Relaxed structures from a DFT study of Pt on Y's site in Y2O3 (Ia-3)

They can include metastable forms and reference structures, such as a clean host or a free molecule. Learned potentials proposed many of the starting structures, and made any amorphous part.

A periodic cell (O48PtY31, charge +1), relaxed in r2SCAN:
80
Lattice="0 0 -10.6087 0 10.6087 0 10.6087 0 0" pbc="T T T"
Y 7.972 2.271 -10.593
Y 2.645 2.985 -10.572
O 9.24 9.311 -9.707
O 3.837 1.385 -9.57
O 6.817 3.92 -9.569
O 1.493 6.718 -9.572
O 9.703 1.367 -9.315
O 1.041 3.838 -9.226
O 6.356 6.819 -9.247
O 4.201 9.123 -9.237
O 1.295 9.705 -9.244
O 6.718 1.039 -9.118
O 3.921 4.255 -9.116
O 9.232 6.405 -9.126
Y 5.322 2.659 -8.3
Y 0.019 7.972 -8.34
Y 2.985 0.041 -7.966
Y 2.31 5.324 -7.952
Y 7.617 5.319 -7.962
Y 8.337 10.589 -7.975
Y 0.039 2.646 -7.625
Y 5.287 7.959 -7.622
O 1.383 1.041 -6.774
O 9.244 4.252 -6.821
O 3.92 6.357 -6.791
O 6.687 9.564 -6.821
O 4.255 1.496 -6.689
O 6.356 3.819 -6.689
O 1.042 6.817 -6.69
O 9.569 9.114 -6.721
O 9.122 1.374 -6.408
O 1.494 3.922 -6.356
O 6.788 6.687 -6.361
O 3.788 9.245 -6.359
Y 5.304 0 -5.308
Y 10.608 0 -5.307
Y 2.657 2.31 -5.288
Y 7.959 2.989 -5.322
Y -0.001 5.304 -5.306
Y 5.304 5.304 -5.307
Y 2.647 7.62 -5.291
Y 7.948 8.297 -5.326
O 6.818 1.363 -4.255
O 3.819 3.921 -4.254
O 9.113 6.686 -4.258
O 1.485 9.235 -4.205
O 1.037 1.494 -3.892
O 9.565 3.791 -3.922
O 4.249 6.789 -3.924
O 6.351 9.113 -3.926
O 3.92 1.042 -3.795
O 6.686 4.25 -3.822
O 1.362 6.356 -3.792
O 9.222 9.566 -3.84
Y 5.319 2.648 -2.992
Y 10.569 7.963 -2.987
Y 2.989 5.288 -2.652
Y 8.295 5.286 -2.662
Y 2.27 0.021 -2.639
Y 7.62 10.568 -2.648
Y 10.589 2.636 -2.272
Y 5.285 7.949 -2.313
O 1.374 4.204 -1.488
O 6.684 6.352 -1.498
O 3.888 9.57 -1.497
O 9.311 0.903 -1.371
O 6.405 1.486 -1.377
O 4.252 3.79 -1.366
O 9.566 6.771 -1.388
O 0.902 9.245 -1.297
O 9.113 3.89 -1.042
O 3.791 6.687 -1.045
O 6.77 9.223 -1.044
O 1.364 1.294 -0.904
Y 5.304 0 -0.003
Pt 10.604 0 -0.001
Y 5.304 5.304 -0.001
Y 10.608 5.304 -0.003
Y 7.961 7.622 -0.043
Y 2.635 8.336 -0.023

A periodic cell (O48PtY31, charge +3, atomic moments summing to 1.8 μB), relaxed in r2SCAN:
80
Lattice="0 0 -10.6087 0 10.6087 0 10.6087 0 0" pbc="T T T"
Y 7.94 2.295 -10.593
Y 2.669 3.009 -10.552
O 9.274 9.35 -9.78
O 3.84 1.388 -9.571
O 6.82 3.915 -9.573
O 1.49 6.737 -9.57
O 9.778 1.333 -9.352
O 6.353 6.815 -9.252
O 1.257 9.779 -9.278
O 1.038 3.84 -9.223
O 4.179 9.123 -9.238
O 6.737 1.04 -9.12
O 3.922 4.257 -9.113
O 9.233 6.428 -9.126
Y 5.329 2.667 -8.29
Y 0.016 7.941 -8.316
Y 7.622 5.325 -7.955
Y 3.008 0.059 -7.94
Y 2.319 5.33 -7.944
Y 8.313 10.592 -7.943
Y 0.058 2.671 -7.601
Y 5.281 7.952 -7.626
O 1.387 1.04 -6.77
O 9.248 4.255 -6.817
O 3.917 6.36 -6.788
O 6.692 9.569 -6.825
O 4.257 1.498 -6.688
O 6.36 3.823 -6.692
O 1.037 6.821 -6.696
O 9.566 9.117 -6.74
O 9.123 1.373 -6.431
O 1.497 3.923 -6.354
O 6.785 6.69 -6.364
O 3.793 9.249 -6.356
Y -0.001 -0.001 -5.308
Y 5.304 -0.001 -5.307
Y 2.666 2.32 -5.281
Y 7.951 2.985 -5.329
Y -0.001 5.304 -5.306
Y 5.304 5.305 -5.307
Y 2.655 7.623 -5.285
Y 7.94 8.288 -5.332
O 6.814 1.359 -4.257
O 3.823 3.919 -4.25
O 9.11 6.685 -4.261
O 1.484 9.235 -4.183
O 1.04 1.491 -3.874
O 9.568 3.786 -3.918
O 4.246 6.785 -3.921
O 6.35 9.111 -3.926
O 3.914 1.038 -3.79
O 6.689 4.247 -3.825
O 1.357 6.354 -3.796
O 9.219 9.569 -3.844
Y 5.325 2.655 -2.987
Y 10.547 7.938 -3.012
Y 2.294 0.017 -2.671
Y 2.983 5.282 -2.659
Y 8.287 5.279 -2.67
Y 7.598 10.548 -2.672
Y 10.591 2.668 -2.297
Y 5.278 7.941 -2.324
O 1.372 4.18 -1.487
O 6.684 6.351 -1.5
O 3.869 9.567 -1.494
O 6.428 1.485 -1.376
O 4.254 3.794 -1.361
O 9.568 6.767 -1.391
O 9.349 0.83 -1.336
O 0.829 9.275 -1.262
O 9.115 3.87 -1.044
O 3.786 6.693 -1.042
O 6.766 9.22 -1.042
O 1.332 1.259 -0.833
Y 7.938 7.599 -0.063
Y 5.303 0 -0.003
Pt 10.607 0 -0.003
Y 5.304 5.305 -0.002
Y 10.607 5.304 -0.002
Y 2.666 8.313 -0.02

A periodic cell (O48PtY31, charge -1), relaxed in r2SCAN:
80
Lattice="0 0 -10.6087 0 10.6087 0 10.6087 0 0" pbc="T T T"
Y 7.936 2.333 -10.571
Y 2.62 2.958 -10.58
O 3.801 1.382 -9.561
O 6.752 3.95 -9.561
O 1.494 6.692 -9.569
O 9.187 9.368 -9.645
O 1.338 9.648 -9.281
O 1.045 3.833 -9.218
O 6.368 6.825 -9.248
O 4.25 9.133 -9.22
O 6.607 1.021 -9.109
O 3.903 4.255 -9.124
O 9.236 6.405 -9.128
O 9.181 1.926 -8.925
Y 0.013 8.024 -8.367
Y 5.29 2.654 -8.296
Y 2.965 0.019 -7.99
Y 8.331 0.107 -7.985
Y 2.301 5.318 -7.956
Y 7.618 5.304 -7.965
Y 10.595 2.689 -7.577
Y 5.314 7.982 -7.625
O 1.374 1.049 -6.793
O 9.218 4.305 -6.757
O 3.938 6.352 -6.815
O 6.696 9.592 -6.808
O 4.239 1.492 -6.681
O 6.345 3.816 -6.682
O 1.032 6.827 -6.716
O 9.566 9.141 -6.734
O 6.795 6.69 -6.362
O 3.811 9.236 -6.369
O 1.52 3.954 -6.321
O 9.127 1.383 -6.243
Y 5.303 0 -5.306
Y 10.607 0.001 -5.307
Y 2.638 2.29 -5.276
Y 7.96 3 -5.286
Y 5.303 5.304 -5.308
Y 10.607 5.304 -5.307
Y 2.647 7.608 -5.327
Y 7.968 8.319 -5.338
O 1.477 9.224 -4.372
O 3.811 3.919 -4.251
O 9.085 6.656 -4.293
O 6.795 1.372 -4.244
O 1.041 1.466 -3.88
O 9.574 3.781 -3.898
O 1.387 6.303 -3.857
O 4.261 6.791 -3.932
O 6.367 9.116 -3.932
O 3.909 1.017 -3.805
O 6.668 4.257 -3.799
O 9.232 9.559 -3.821
Y 5.293 2.627 -2.989
Y 0.012 7.918 -3.037
Y 8.306 5.289 -2.658
Y 2.987 5.306 -2.649
Y 2.275 10.499 -2.628
Y 7.642 10.59 -2.624
Y 5.316 7.956 -2.318
Y 10.594 2.583 -2.246
O 1.426 8.681 -1.69
O 1.372 4.201 -1.485
O 6.705 6.354 -1.489
O 4.001 9.59 -1.506
O 6.354 1.473 -1.395
O 4.238 3.783 -1.366
O 9.56 6.775 -1.395
O 9.27 0.96 -1.334
O 3.857 6.657 -1.052
O 6.805 9.225 -1.053
O 1.422 1.24 -0.968
O 9.114 3.916 -1.045
Y -0.001 5.305 -0.003
Y 5.304 5.303 -0.002
Y 7.986 7.651 -0.032
Y 2.668 8.274 -0.047
Y 5.304 10.607 -0.001
Pt 10.607 10.608 -0.003

A periodic cell (O48PtY31, charge -3), relaxed in r2SCAN:
80
Lattice="0 0 -10.6087 0 10.6087 0 10.6087 0 0" pbc="T T T"
Y 2.637 2.97 -10.553
Y 7.944 7.606 -10.603
Y 2.624 8.313 -10.579
Pt 1.27 0.261 -10.269
O 3.981 1.474 -9.566
O 6.787 3.915 -9.59
O 1.476 6.666 -9.56
O 8.869 9.055 -9.345
O 1.05 3.853 -9.217
O 6.32 6.764 -9.23
O 4.305 9.136 -9.218
O 6.67 1.007 -9.134
O 9.325 1.724 -9.09
O 3.935 4.285 -9.088
O 9.207 6.255 -9.146
O 1.38 9.393 -8.848
Y 5.357 2.645 -8.311
Y 10.505 7.947 -8.298
Y 8.326 0.027 -8.01
Y 3.003 0.067 -8.013
Y 2.291 5.314 -7.962
Y 7.61 5.271 -7.976
Y 0.015 2.606 -7.657
Y 5.324 7.982 -7.618
O 1.403 1.045 -6.755
O 9.228 4.251 -6.796
O 3.931 6.353 -6.805
O 6.68 9.59 -6.783
O 4.274 1.516 -6.672
O 6.364 3.814 -6.663
O 1.018 6.777 -6.688
O 9.57 9.105 -6.625
O 6.796 6.675 -6.357
O 3.819 9.222 -6.354
O 9.139 1.379 -6.282
O 1.514 3.93 -6.337
Y 2.634 2.287 -5.286
Y 7.973 2.982 -5.291
Y 5.298 5.3 -5.306
Y 10.602 5.281 -5.329
Y 2.635 7.612 -5.337
Y 7.951 8.311 -5.314
Y 0 10.604 -5.3
Y 5.28 10.598 -5.309
O 6.756 1.378 -4.287
O 3.799 3.932 -4.256
O 9.08 6.648 -4.299
O 1.48 9.214 -4.331
O 6.324 9.091 -3.952
O 1.029 1.481 -3.94
O 9.565 3.826 -3.935
O 1.378 6.306 -3.859
O 4.252 6.798 -3.94
O 3.897 1.014 -3.81
O 6.665 4.251 -3.806
O 9.214 9.539 -3.807
Y 5.268 2.628 -2.997
Y 10.606 7.922 -3.03
Y 7.609 0.009 -2.659
Y 8.294 5.298 -2.653
Y 2.986 5.322 -2.629
Y 2.278 10.517 -2.6
Y 10.587 2.638 -2.316
Y 5.305 7.949 -2.311
O 9.075 1.252 -1.729
O 1.285 8.768 -1.582
O 1.385 4.307 -1.481
O 6.66 6.312 -1.514
O 4.001 9.556 -1.541
O 6.269 1.467 -1.404
O 4.25 3.813 -1.381
O 9.535 6.798 -1.404
O 1.591 1.518 -1.233
O 6.812 9.208 -1.073
O 9.114 3.976 -1.04
O 3.828 6.68 -1.025
Y 7.993 2.278 -0.051
Y 0.007 5.316 -0.018
Y 5.293 5.286 -0.005
Y 5.307 10.604 -0.013

A periodic cell (O48PtY31, charge -2, atomic moments summing to 1 μB), relaxed in r2SCAN:
80
Lattice="0 0 -10.6087 0 10.6087 0 10.6087 0 0" pbc="T T T"
Y 2.662 3.014 -10.558
Pt 1.081 0.31 -10.212
O 3.92 1.443 -9.567
O 6.788 3.916 -9.589
O 1.472 6.688 -9.562
O 8.893 9.069 -9.36
O 1.058 3.854 -9.219
O 6.325 6.774 -9.237
O 4.261 9.14 -9.22
O 6.661 1.014 -9.127
O 9.357 1.693 -9.102
O 3.933 4.282 -9.102
O 9.217 6.262 -9.14
O 1.349 9.469 -8.909
Y 5.348 2.647 -8.318
Y 10.499 7.935 -8.305
Y 8.32 0.023 -8.003
Y 3.026 0.062 -7.966
Y 2.292 5.321 -7.959
Y 7.609 5.272 -7.974
Y 0.006 2.622 -7.644
Y 5.32 7.974 -7.624
O 1.403 1.045 -6.76
O 9.226 4.254 -6.793
O 3.932 6.352 -6.806
O 6.679 9.58 -6.789
O 4.271 1.511 -6.677
O 6.358 3.807 -6.673
O 1.018 6.781 -6.693
O 9.575 9.105 -6.636
O 6.795 6.675 -6.362
O 3.819 9.228 -6.353
O 9.139 1.38 -6.287
O 1.514 3.931 -6.339
Y 2.639 2.294 -5.285
Y 7.97 2.983 -5.294
Y 5.305 5.299 -5.307
Y 10.602 5.285 -5.325
Y 2.638 7.604 -5.337
Y 7.954 8.306 -5.315
Y 5.3 10.598 -5.306
Y 10.6 10.605 -5.303
O 6.768 1.375 -4.282
O 3.806 3.927 -4.257
O 9.084 6.648 -4.294
O 1.485 9.215 -4.34
O 1.048 1.471 -3.915
O 9.573 3.813 -3.929
O 1.379 6.308 -3.852
O 4.253 6.796 -3.938
O 6.33 9.093 -3.948
O 3.908 1.012 -3.815
O 6.672 4.25 -3.809
O 9.22 9.54 -3.81
Y 5.284 2.628 -2.998
Y 10.605 7.925 -3.025
Y 7.619 0.009 -2.654
Y 8.297 5.298 -2.653
Y 2.291 10.503 -2.662
Y 2.991 5.314 -2.645
Y 10.584 2.639 -2.323
Y 5.309 7.955 -2.315
O 9.098 1.24 -1.709
O 1.286 8.805 -1.578
O 1.396 4.268 -1.48
O 6.662 6.322 -1.52
O 3.98 9.567 -1.517
O 6.279 1.468 -1.396
O 4.257 3.814 -1.382
O 9.546 6.797 -1.401
O 1.589 1.429 -1.145
O 6.805 9.211 -1.067
O 9.12 3.97 -1.04
O 3.825 6.677 -1.031
Y 7.996 2.277 -0.044
Y 0.004 5.31 -0.021
Y 5.311 5.291 -0.011
Y 7.95 7.612 0
Y 2.643 8.281 -0.009
Y 5.32 10.604 -0.009

A periodic cell (O48PtY31, atomic moments summing to 0.9 μB), relaxed in r2SCAN:
80
Lattice="0 0 -10.6087 0 10.6087 0 10.6087 0 0" pbc="T T T"
Y 2.631 2.976 -10.581
Y 2.634 8.334 -10.575
O 9.248 9.288 -9.677
O 3.827 1.379 -9.564
O 6.808 3.919 -9.579
O 1.501 6.664 -9.574
O 9.666 1.4 -9.336
O 1.043 3.821 -9.225
O 6.361 6.81 -9.244
O 4.281 9.121 -9.23
O 6.721 1.04 -9.13
O 3.925 4.247 -9.116
O 9.226 6.381 -9.132
O 1.459 9.48 -9.006
Y 5.327 2.649 -8.308
Y 0.036 7.959 -8.313
Y 2.314 5.305 -7.954
Y 7.619 5.309 -7.974
Y 8.351 10.591 -8.001
Y 3.005 0.006 -7.948
Y 0.032 2.633 -7.636
Y 5.308 7.957 -7.616
O 1.388 1.046 -6.774
O 9.244 4.249 -6.824
O 3.926 6.352 -6.793
O 6.697 9.57 -6.824
O 4.273 1.509 -6.671
O 6.356 3.818 -6.691
O 1.05 6.791 -6.676
O 9.567 9.114 -6.708
O 9.122 1.373 -6.405
O 1.49 3.915 -6.354
O 6.8 6.678 -6.357
O 3.815 9.231 -6.337
Y -0.001 -0.001 -5.307
Y 5.303 0 -5.307
Y 2.655 2.306 -5.291
Y 7.957 2.992 -5.322
Y -0.001 5.304 -5.306
Y 5.303 5.304 -5.307
Y 2.649 7.616 -5.293
Y 7.952 8.302 -5.323
O 6.792 1.377 -4.276
O 3.807 3.93 -4.257
O 9.117 6.693 -4.26
O 1.485 9.235 -4.209
O 1.039 1.494 -3.906
O 9.556 3.816 -3.938
O 4.25 6.79 -3.922
O 6.333 9.1 -3.943
O 3.909 1.037 -3.79
O 6.681 4.256 -3.821
O 1.362 6.36 -3.789
O 9.218 9.562 -3.84
Y 5.299 2.651 -2.997
Y 10.573 7.975 -2.978
Y 8.292 5.304 -2.66
Y 7.601 10.602 -2.666
Y 2.256 0.018 -2.613
Y 2.987 5.298 -2.64
Y 10.571 2.65 -2.301
Y 5.28 7.959 -2.305
O 9.147 1.129 -1.609
O 1.38 4.228 -1.481
O 6.681 6.36 -1.498
O 3.885 9.568 -1.484
O 6.325 1.487 -1.383
O 4.245 3.799 -1.369
O 9.564 6.788 -1.388
O 0.94 9.208 -1.278
O 9.105 3.944 -1.04
O 3.798 6.689 -1.036
O 6.779 9.229 -1.049
O 1.358 1.32 -0.937
Y 5.303 0 -0.002
Pt 10.607 0 -0.003
Y 7.973 2.274 -0.038
Y 5.303 5.304 -0.002
Y 10.607 5.304 -0.002
Y 7.975 7.632 -0.033

A periodic cell (O48PtY31, charge +2, atomic moments summing to 0.9 μB), relaxed in r2SCAN:
80
Lattice="0 0 -10.6087 0 10.6087 0 10.6087 0 0" pbc="T T T"
Y 7.962 2.274 -10.587
Y 2.655 2.999 -10.568
O 9.262 9.332 -9.747
O 3.835 1.389 -9.575
O 6.82 3.912 -9.577
O 1.492 6.733 -9.576
O 9.758 1.334 -9.332
O 1.268 9.76 -9.265
O 1.038 3.837 -9.225
O 6.349 6.816 -9.249
O 4.185 9.119 -9.238
O 6.727 1.039 -9.119
O 3.917 4.257 -9.117
O 9.231 6.41 -9.122
Y 5.323 2.662 -8.297
Y 0.015 7.95 -8.331
Y 3.005 0.052 -7.954
Y 7.615 5.321 -7.959
Y 8.319 10.585 -7.963
Y 2.31 5.328 -7.947
Y 0.052 2.66 -7.609
Y 5.282 7.955 -7.621
O 1.387 1.035 -6.774
O 9.246 4.255 -6.823
O 3.916 6.358 -6.789
O 6.687 9.57 -6.825
O 4.256 1.498 -6.688
O 6.356 3.82 -6.693
O 1.037 6.822 -6.692
O 9.568 9.117 -6.736
O 9.12 1.373 -6.426
O 1.496 3.92 -6.352
O 6.785 6.689 -6.362
O 3.787 9.247 -6.354
Y 5.303 -0.001 -5.307
Y 10.607 0 -5.307
Y 2.664 2.315 -5.284
Y 7.956 2.99 -5.327
Y 5.303 5.303 -5.307
Y 10.607 5.305 -5.308
Y 2.65 7.618 -5.285
Y 7.943 8.293 -5.331
O 6.819 1.361 -4.26
O 3.821 3.919 -4.251
O 9.11 6.688 -4.261
O 1.485 9.236 -4.189
O 1.038 1.491 -3.878
O 9.571 3.787 -3.922
O 4.251 6.788 -3.921
O 6.35 9.111 -3.926
O 3.919 1.038 -3.788
O 6.69 4.251 -3.825
O 1.36 6.352 -3.791
O 9.219 9.572 -3.839
Y 5.325 2.653 -2.993
Y 10.556 7.947 -3.004
Y 2.288 0.022 -2.651
Y 2.992 5.288 -2.654
Y 8.296 5.28 -2.666
Y 7.602 10.557 -2.66
Y 10.591 2.658 -2.282
Y 5.282 7.946 -2.317
O 1.375 4.197 -1.493
O 6.69 6.351 -1.496
O 3.879 9.569 -1.495
O 6.421 1.489 -1.375
O 4.256 3.79 -1.365
O 9.568 6.772 -1.389
O 9.338 0.848 -1.348
O 0.848 9.274 -1.281
O 9.115 3.875 -1.037
O 3.786 6.696 -1.036
O 6.771 9.219 -1.039
O 1.345 1.276 -0.866
Y 5.303 0 -0.003
Pt 10.608 0 -0.002
Y -0.001 5.304 -0.004
Y 5.303 5.304 -0.004
Y 7.951 7.61 -0.045
Y 2.644 8.334 -0.027

A periodic cell (O48PtY31, charge +1), relaxed in r2SCAN:
80
Lattice="0 0 -10.6087 0 10.6087 0 10.6087 0 0" pbc="T T T"
Y 0.048 0.055 -10.588
Y 7.962 7.642 -10.595
Y 2.67 8.337 -10.587
O 6.785 3.935 -9.566
O 1.497 6.715 -9.56
O 9.194 9.253 -9.56
O 3.597 1.334 -9.513
O 9.564 1.503 -9.228
O 1.02 3.844 -9.239
O 6.301 6.844 -9.229
O 6.669 1.061 -9.126
O 3.915 4.246 -9.124
O 9.219 6.377 -9.098
O 4.262 9.305 -9.103
O 1.564 9.63 -9.021
Y 5.289 2.65 -8.32
Y 0.034 7.966 -8.283
Y 8.309 0.001 -7.958
Y 2.303 5.303 -7.958
Y 7.608 5.305 -7.96
Pt 3.069 10.607 -7.957
Y 0.035 2.644 -7.635
Y 5.29 7.959 -7.597
O 1.566 0.981 -6.899
O 4.264 1.302 -6.814
O 9.219 4.233 -6.819
O 3.915 6.363 -6.795
O 6.669 9.548 -6.791
O 6.302 3.766 -6.689
O 1.02 6.765 -6.68
O 9.563 9.106 -6.689
O 9.197 1.357 -6.357
O 1.497 3.893 -6.355
O 6.785 6.673 -6.352
O 3.594 9.272 -6.407
Y 2.671 2.272 -5.331
Y 7.961 2.967 -5.324
Y 5.295 5.303 -5.304
Y 10.594 5.28 -5.303
Y 2.604 7.589 -5.302
Y 7.968 8.289 -5.306
Y 0.05 10.553 -5.33
Y 5.303 10.563 -5.3
O 6.781 1.349 -4.292
O 3.809 3.91 -4.279
O 9.116 6.678 -4.256
O 1.491 9.207 -4.212
O 1.06 1.491 -3.99
O 9.541 3.797 -3.941
O 4.247 6.805 -3.928
O 6.349 9.1 -3.924
O 3.932 1.031 -3.846
O 6.681 4.248 -3.827
O 1.358 6.335 -3.809
O 9.247 9.571 -3.829
Y 5.302 2.653 -3.012
Y 10.602 7.952 -2.972
Y 2.313 0 -2.655
Y 7.626 0 -2.654
Y 2.989 5.304 -2.656
Y 8.287 5.305 -2.655
Y 10.603 2.658 -2.337
Y 5.301 7.957 -2.297
O 9.248 1.038 -1.481
O 1.359 4.275 -1.499
O 6.68 6.362 -1.482
O 3.932 9.578 -1.462
O 6.349 1.51 -1.384
O 4.247 3.804 -1.381
O 9.542 6.812 -1.368
O 1.059 9.117 -1.32
O 1.49 1.401 -1.097
O 9.116 3.932 -1.054
O 3.808 6.699 -1.03
O 6.78 9.261 -1.019
Y 5.302 0.047 -0.008
Y 7.969 2.32 -0.004
Y 2.603 3.019 -0.007
Y 5.296 5.307 -0.005
Y 10.593 5.329 -0.005

A periodic cell (O48PtY31, charge +3, atomic moments summing to 1.8 μB), relaxed in r2SCAN:
80
Lattice="0 0 -10.6087 0 10.6087 0 10.6087 0 0" pbc="T T T"
Y 7.976 7.631 -10.603
O 6.787 3.933 -9.551
O 1.493 6.739 -9.551
O 9.205 9.248 -9.558
O 3.406 1.264 -9.363
O 9.554 1.5 -9.232
O 1.015 3.862 -9.243
O 6.299 6.848 -9.239
O 6.642 1.06 -9.127
O 3.916 4.196 -9.113
O 9.217 6.374 -9.096
O 4.245 9.345 -9.092
O 1.591 9.652 -8.968
Y 5.33 2.673 -8.286
Y 0 7.933 -8.268
Pt 3.02 0.002 -7.96
Y 8.304 -0.001 -7.958
Y 2.301 5.305 -7.959
Y 7.617 5.305 -7.958
Y -0.001 2.676 -7.65
Y 5.329 7.935 -7.633
O 1.592 0.961 -6.951
O 4.245 1.262 -6.827
O 9.216 4.236 -6.821
O 3.915 6.413 -6.802
O 6.641 9.546 -6.793
O 6.301 3.76 -6.679
O 1.016 6.749 -6.674
O 9.555 9.11 -6.685
O 3.398 9.343 -6.559
O 9.205 1.361 -6.358
O 1.493 3.872 -6.367
O 6.786 6.675 -6.367
Y 2.678 2.296 -5.308
Y 7.977 2.979 -5.313
Y 5.306 5.315 -5.296
Y 10.59 5.271 -5.301
Y 2.576 7.552 -5.283
Y 7.969 8.271 -5.305
Y 0.011 10.552 -5.303
Y 5.373 10.607 -5.266
O 6.798 1.349 -4.297
O 3.815 3.914 -4.282
O 9.126 6.677 -4.253
O 1.525 9.215 -4.243
O 1.072 1.49 -3.992
O 3.951 1.031 -3.857
O 9.553 3.792 -3.934
O 4.248 6.814 -3.935
O 6.359 9.112 -3.923
O 6.682 4.253 -3.83
O 1.375 6.33 -3.815
O 9.265 9.571 -3.824
Y 5.311 2.666 -3
Y 0.004 7.943 -2.967
Y 2.335 0 -2.655
Y 7.646 0 -2.654
Y 3.008 5.306 -2.654
Y 8.289 5.304 -2.654
Y 0.002 2.664 -2.34
Y 5.31 7.943 -2.31
O 9.265 1.037 -1.484
O 1.374 4.278 -1.495
O 6.682 6.356 -1.479
O 3.952 9.578 -1.455
O 6.357 1.497 -1.387
O 4.248 3.794 -1.374
O 9.551 6.819 -1.374
O 1.072 9.12 -1.317
O 1.526 1.394 -1.066
O 9.126 3.932 -1.052
O 3.817 6.696 -1.025
O 6.798 9.26 -1.013
Y 5.372 0.002 -0.044
Y 0.013 0.057 -0.005
Y 7.968 2.336 -0.005
Y 2.576 3.058 -0.025
Y 5.305 5.293 -0.013
Y 10.591 5.338 -0.009
Y 2.679 8.314 -0.003

A periodic cell (O48PtY31, charge -1), relaxed in r2SCAN:
80
Lattice="0 0 -10.6087 0 10.6087 0 10.6087 0 0" pbc="T T T"
Y 5.285 5.331 -10.598
Y 10.589 5.295 -10.603
Y 7.957 7.618 -10.605
Y 5.255 0.016 -10.532
O 3.99 1.553 -9.794
O 6.797 3.955 -9.583
O 1.47 6.695 -9.575
O 9.122 9.237 -9.58
O 9.556 1.508 -9.253
O 1.031 3.801 -9.237
O 6.335 6.846 -9.217
O 1.314 9.73 -9.24
O 6.707 1.023 -9.091
O 3.908 4.316 -9.119
O 9.243 6.377 -9.106
O 4.032 8.999 -9.058
Y 5.268 2.629 -8.319
Y 0.043 7.999 -8.294
Y 2.287 5.293 -7.967
Y 7.627 5.309 -7.957
Y 8.325 10.597 -7.964
Pt 2.641 9.859 -7.73
Y 0.06 2.565 -7.634
Y 5.301 7.959 -7.547
O 9.279 4.21 -6.852
O 1.47 0.746 -6.799
O 3.905 6.345 -6.791
O 6.716 9.564 -6.805
O 6.414 3.865 -6.709
O 1.005 6.73 -6.695
O 9.554 9.077 -6.678
O 4.486 1.737 -6.507
O 9.17 1.355 -6.354
O 1.514 3.824 -6.375
O 6.787 6.679 -6.329
O 3.915 9.275 -6.167
Y 5.363 0.086 -5.345
Y 2.723 2.228 -5.347
Y 7.964 2.989 -5.338
Y 0.01 5.254 -5.326
Y 5.286 5.264 -5.322
Y 2.624 7.625 -5.341
Y 7.95 8.29 -5.291
Y 0.029 10.538 -5.299
O 3.789 3.906 -4.256
O 9.117 6.646 -4.282
O 6.858 1.399 -4.222
O 1.492 9.195 -4.221
O 1.042 1.466 -3.953
O 9.55 3.801 -3.947
O 4.258 6.798 -3.942
O 6.355 9.124 -3.92
O 3.949 1.023 -3.771
O 6.675 4.257 -3.823
O 1.376 6.326 -3.848
O 9.225 9.527 -3.787
Y 5.305 2.648 -2.981
Y 10.604 7.922 -3.006
Y 3.001 5.312 -2.672
Y 8.284 5.297 -2.663
Y 2.312 10.607 -2.653
Y 7.593 10.596 -2.635
Y 0.001 2.659 -2.342
Y 5.289 7.973 -2.314
O 9.202 1.081 -1.528
O 1.357 4.29 -1.522
O 6.672 6.355 -1.5
O 6.326 1.462 -1.355
O 4.274 3.863 -1.401
O 9.555 6.785 -1.383
O 1.005 9.114 -1.399
O 3.911 9.559 -1.439
O 1.473 1.402 -1.09
O 9.103 3.926 -1.054
O 3.791 6.706 -1.048
O 6.779 9.219 -1.021
Y 10.571 0.041 -0.067
Y 7.926 2.315 -0.001
Y 2.667 3.005 -0.024
Y 2.596 8.307 -0.023

A periodic cell (O48PtY31, charge -3), relaxed in r2SCAN:
80
Lattice="0 0 -10.6087 0 10.6087 0 10.6087 0 0" pbc="T T T"
Y 2.571 3.016 -10.568
Y 5.273 5.301 -10.6
Y 7.928 7.616 -10.591
Y 5.301 10.532 -10.569
Y 0.11 0.048 -10.503
Y 2.659 8.323 -10.55
O 3.934 1.455 -9.829
O 6.769 3.905 -9.58
O 1.498 6.647 -9.586
O 9.074 9.247 -9.564
O 4.437 8.891 -9.395
O 9.516 1.516 -9.223
O 0.916 3.929 -9.245
O 6.373 6.745 -9.218
O 1.286 9.397 -9.201
O 6.672 1.024 -9.097
O 3.898 4.317 -9.136
O 9.219 6.35 -9.14
Pt 2.56 1.167 -8.33
Y 5.223 2.603 -8.285
Y 0.001 7.956 -8.308
Y 8.296 0 -7.956
Y 2.273 5.284 -7.962
Y 7.596 5.298 -7.97
Y 0.048 2.63 -7.651
Y 5.25 8.002 -7.595
O 9.238 4.267 -6.803
O 3.9 6.303 -6.805
O 6.717 9.561 -6.8
O 1.309 0.988 -6.749
O 6.381 3.868 -6.721
O 1.021 6.775 -6.68
O 9.559 9.103 -6.675
O 4.627 1.721 -6.396
O 9.103 1.376 -6.345
O 1.485 3.92 -6.312
O 6.785 6.682 -6.336
O 4.001 9.066 -6.097
Y 2.722 2.248 -5.409
Y 7.928 2.986 -5.334
Y 5.28 5.276 -5.332
Y 10.604 5.282 -5.307
Y 2.661 7.603 -5.31
Y 7.948 8.292 -5.306
Y 0.002 10.596 -5.308
Y 5.312 10.586 -5.31
O 3.787 3.903 -4.264
O 9.107 6.672 -4.266
O 1.477 9.212 -4.264
O 6.861 1.371 -4.198
O 1.033 1.49 -3.945
O 9.531 3.803 -3.937
O 4.26 6.747 -3.916
O 6.395 9.084 -3.894
O 3.919 1.018 -3.781
O 6.66 4.254 -3.822
O 1.359 6.332 -3.791
O 9.238 9.554 -3.808
Y 5.287 2.616 -3
Y 0.004 7.968 -2.991
Y 2.291 0.001 -2.66
Y 2.992 5.276 -2.654
Y 8.273 5.303 -2.666
Y 7.63 10.594 -2.626
Y 10.586 2.633 -2.327
Y 5.278 7.946 -2.31
O 9.239 1.042 -1.475
O 1.334 4.268 -1.516
O 6.663 6.336 -1.5
O 3.914 9.557 -1.525
O 6.351 1.467 -1.377
O 4.251 3.804 -1.393
O 9.519 6.822 -1.401
O 1.029 9.145 -1.403
O 1.478 1.411 -1.106
O 9.077 3.931 -1.062
O 3.783 6.66 -1.065
O 6.802 9.201 -1.062
Y 7.925 2.292 0.001
Y 10.584 5.343 -0.03
